Relaxed structures: Ba2PdZn3Ga4

One point defect at a time was put into Ba2PdZn3Ga4: Zn vacancy (4-fold site); Ga-on-Zn antisite (4-fold site); Pd-on-Zn antisite (4-fold site). The perfect cell has 30 atoms. Its lattice was held, and the atoms relaxed.

A neutral Zn vacancy (4-fold site) in Ba2PdZn3Ga4 (P-4m2), 30-atom cell, relaxed in r2SCAN:
{"group": "C222", "cell": {"a": 6.41, "b": 19.231, "c": 10.636}, "sites": [["Ba", "4k", 0.25, 0.25, 0.2584], ["Ba", "8l", 0.2486, 0.419, 0.7612], ["Ga", "2c", 0, 0.5, 0.5], ["Ga", "2d", 0, 0, 0.5], ["Ga", "4h", 0, 0.1599, 0.5], ["Ga", "4h", 0, 0.3394, 0.5], ["Ga", "4k", 0.25, 0.25, 0.8708], ["Ga", "8l", 0.2464, 0.414, 0.0961], ["Pd", "2a", 0, 0, 0], ["Pd", "4g", 0, 0.3268, 0], ["Zn", "4g", 0, 0.1782, 0], ["Zn", "4k", 0.25, 0.25, 0.6191], ["Zn", "8l", 0.2489, 0.4182, 0.3658]]}

A neutral Zn vacancy (4-fold site) in Ba2PdZn3Ga4 (P-4m2), 30-atom cell, relaxed in PBEsol:
{"group": "C222", "cell": {"a": 6.351, "b": 19.054, "c": 10.468}, "sites": [["Ba", "4k", 0.25, 0.25, 0.2592], ["Ba", "8l", 0.2499, 0.081, 0.7621], ["Ga", "2c", 0, 0.5, 0.5], ["Ga", "2d", 0, 0, 0.5], ["Ga", "4h", 0, 0.1591, 0.5], ["Ga", "4h", 0, 0.3402, 0.5], ["Ga", "4k", 0.25, 0.25, 0.8669], ["Ga", "8l", 0.2419, 0.4147, 0.0971], ["Pd", "2a", 0, 0, 0], ["Pd", "4g", 0, 0.3253, 0], ["Zn", "4g", 0, 0.1778, 0], ["Zn", "4k", 0.25, 0.25, 0.6183], ["Zn", "8l", 0.2483, 0.4185, 0.362]]}

A neutral Ga-on-Zn antisite (4-fold site) in Ba2PdZn3Ga4 (P-4m2), 30-atom cell, relaxed in r2SCAN:
{"group": "C222", "cell": {"a": 6.41, "b": 19.231, "c": 10.636}, "sites": [["Ba", "4k", 0.25, 0.25, 0.2476], ["Ba", "8l", 0.2494, 0.4171, 0.752], ["Ga", "2b", 0, 0.5, 0], ["Ga", "2c", 0, 0.5, 0.5], ["Ga", "2d", 0, 0, 0.5], ["Ga", "4h", 0, 0.1669, 0.5], ["Ga", "4h", 0, 0.3331, 0.5], ["Ga", "4k", 0.25, 0.25, 0.8871], ["Ga", "8l", 0.2496, 0.4168, 0.1157], ["Pd", "2a", 0, 0, 0], ["Pd", "4g", 0, 0.3325, 0], ["Zn", "4g", 0, 0.1654, 0], ["Zn", "4k", 0.25, 0.25, 0.629], ["Zn", "8l", 0.25, 0.4164, 0.3718]]}

A neutral Ga-on-Zn antisite (4-fold site) in Ba2PdZn3Ga4 (P-4m2), 30-atom cell, relaxed in PBEsol:
{"group": "C222", "cell": {"a": 6.351, "b": 19.054, "c": 10.468}, "sites": [["Ba", "4k", 0.25, 0.25, 0.2469], ["Ba", "8l", 0.2492, 0.4171, 0.7523], ["Ga", "2b", 0, 0.5, 0], ["Ga", "2c", 0, 0.5, 0.5], ["Ga", "2d", 0, 0, 0.5], ["Ga", "4h", 0, 0.1671, 0.5], ["Ga", "4h", 0, 0.3329, 0.5], ["Ga", "4k", 0.25, 0.25, 0.8847], ["Ga", "8l", 0.2495, 0.0834, 0.1185], ["Pd", "2a", 0, 0, 0], ["Pd", "4g", 0, 0.3329, 0], ["Zn", "4g", 0, 0.1655, 0], ["Zn", "4k", 0.25, 0.25, 0.6311], ["Zn", "8l", 0.2499, 0.0836, 0.3707]]}

A neutral Pd-on-Zn antisite (4-fold site) in Ba2PdZn3Ga4 (P-4m2), 30-atom cell, relaxed in r2SCAN:
{"group": "C222", "cell": {"a": 6.41, "b": 19.231, "c": 10.636}, "sites": [["Ba", "4k", 0.25, 0.25, 0.2517], ["Ba", "8l", 0.2486, 0.0825, 0.7542], ["Ga", "2c", 0, 0.5, 0.5], ["Ga", "2d", 0, 0, 0.5], ["Ga", "4h", 0, 0.1645, 0.5], ["Ga", "4h", 0, 0.3352, 0.5], ["Ga", "4k", 0.25, 0.25, 0.8812], ["Ga", "8l", 0.2499, 0.4156, 0.1067], ["Pd", "2a", 0, 0, 0], ["Pd", "2b", 0, 0.5, 0], ["Pd", "4g", 0, 0.3327, 0], ["Zn", "4g", 0, 0.1724, 0], ["Zn", "4k", 0.25, 0.25, 0.6252], ["Zn", "8l", 0.2494, 0.417, 0.3701]]}

A neutral Pd-on-Zn antisite (4-fold site) in Ba2PdZn3Ga4 (P-4m2), 30-atom cell, relaxed in PBEsol:
{"group": "C222", "cell": {"a": 6.351, "b": 19.054, "c": 10.468}, "sites": [["Ba", "4k", 0.25, 0.25, 0.2516], ["Ba", "8l", 0.2489, 0.0825, 0.755], ["Ga", "2c", 0, 0.5, 0.5], ["Ga", "2d", 0, 0, 0.5], ["Ga", "4h", 0, 0.1643, 0.5], ["Ga", "4h", 0, 0.3353, 0.5], ["Ga", "4k", 0.25, 0.25, 0.8786], ["Ga", "8l", 0.2499, 0.0846, 0.1098], ["Pd", "2a", 0, 0, 0], ["Pd", "2b", 0, 0.5, 0], ["Pd", "4g", 0, 0.3326, 0], ["Zn", "4g", 0, 0.1722, 0], ["Zn", "4k", 0.25, 0.25, 0.6264], ["Zn", "8l", 0.2495, 0.4171, 0.3679]]}
